Relaxed structures: BaSrZr2S6

Hydrostatic pressure was applied to BaSrZr2S6. The atoms and the lattice relaxed at each pressure.

BaSrZr2S6 (P-6m2), at 0.5 GPa, relaxed in PBE (VASP):
{"group": "P-6m2", "cell": {"a": 6.822, "c": 6.22}, "sites": [["Ba", "1c", "1/3", "2/3", 0], ["S", "3j", 0.3229, 0.1614, 0], ["S", "3k", 0.0101, 0.505, 0.5], ["Sr", "1b", 0, 0, 0.5], ["Zr", "2i", "2/3", "1/3", 0.2498]]}

BaSrZr2S6 (P-6m2), at 1 GPa, relaxed in PBE (VASP):
{"group": "P-6m2", "cell": {"a": 6.796, "c": 6.2}, "sites": [["Ba", "1c", "1/3", "2/3", 0], ["S", "3j", 0.3216, 0.1608, 0], ["S", "3k", 0.0113, 0.5057, 0.5], ["Sr", "1b", 0, 0, 0.5], ["Zr", "2i", "2/3", "1/3", 0.2499]]}
